Relaxed structures: WMo3

One point defect at a time was put into WMo3: W-on-Mo antisite (next to 8 Mo); W-on-Mo antisite (next to 4 Mo and 4 W). The perfect cell has 32 atoms. Its lattice was held, and the atoms relaxed.

WMo3 (P4/mmm), relaxed in r2SCAN (VASP):
{"group": "P4/mmm", "cell": {"a": 4.468, "c": 3.159}, "sites": [["Mo", "1a", 0, 0, 0], ["Mo", "2e", 0, 0.5, 0.5], ["W", "1c", 0.5, 0.5, 0]]}

A neutral W-on-Mo antisite (next to 8 Mo) in WMo3 (P4/mmm), 32-atom cell, relaxed in r2SCAN (VASP):
{"group": "I4/mmm", "cell": {"a": 8.936, "c": 12.635}, "sites": [["Mo", "2b", 0, 0, 0.5], ["Mo", "4c", 0, 0.5, 0], ["Mo", "4d", 0, 0.5, 0.25], ["Mo", "4e", 0, 0, 0.25], ["Mo", "16n", 0, 0.25, 0.375], ["Mo", "16n", 0, 0.2502, 0.1251], ["W", "2a", 0, 0, 0], ["W", "8f", 0.25, 0.25, 0.25], ["W", "8h", 0.2499, 0.2499, 0]]}

A neutral W-on-Mo antisite (next to 8 Mo) in WMo3 (P4/mmm), 32-atom cell, relaxed in PBEsol (VASP):
{"group": "I4/mmm", "cell": {"a": 8.877, "c": 12.541}, "sites": [["Mo", "2b", 0, 0, 0.5], ["Mo", "4c", 0, 0.5, 0], ["Mo", "4d", 0, 0.5, 0.25], ["Mo", "4e", 0, 0, 0.25], ["Mo", "16n", 0, 0.2499, 0.375], ["Mo", "16n", 0, 0.2502, 0.1251], ["W", "2a", 0, 0, 0], ["W", "8f", 0.25, 0.25, 0.25], ["W", "8h", 0.25, 0.25, 0]]}

A neutral W-on-Mo antisite (next to 4 Mo and 4 W) in WMo3 (P4/mmm), 32-atom cell, relaxed in r2SCAN (VASP):
{"group": "Immm", "cell": {"a": 8.936, "b": 8.936, "c": 12.635}, "sites": [["Mo", "2a", 0, 0, 0], ["Mo", "2b", 0, 0.5, 0.5], ["Mo", "2c", 0, 0, 0.5], ["Mo", "4i", 0, 0, 0.25], ["Mo", "4j", 0, 0.5, 0.25], ["Mo", "8k", 0.25, 0.25, 0.25], ["Mo", "8m", 0.2498, 0, 0.3749], ["Mo", "8m", 0.25, 0.5, 0.375], ["Mo", "8n", 0.25, 0.2501, 0], ["W", "2d", 0, 0.5, 0], ["W", "8l", 0, 0.2498, 0.1251], ["W", "8l", 0, 0.2501, 0.375]]}

A neutral W-on-Mo antisite (next to 4 Mo and 4 W) in WMo3 (P4/mmm), 32-atom cell, relaxed in PBEsol (VASP):
{"group": "Immm", "cell": {"a": 8.877, "b": 8.877, "c": 12.541}, "sites": [["Mo", "2a", 0, 0, 0], ["Mo", "2b", 0, 0.5, 0.5], ["Mo", "2d", 0, 0.5, 0], ["Mo", "4i", 0, 0, 0.25], ["Mo", "4j", 0, 0.5, 0.25], ["Mo", "8k", 0.25, 0.25, 0.25], ["Mo", "8m", 0.2497, 0.5, 0.1251], ["Mo", "8m", 0.25, 0, 0.125], ["Mo", "8n", 0.25, 0.25, 0], ["W", "2c", 0, 0, 0.5], ["W", "8l", 0, 0.2499, 0.125], ["W", "8l", 0, 0.2503, 0.3748]]}
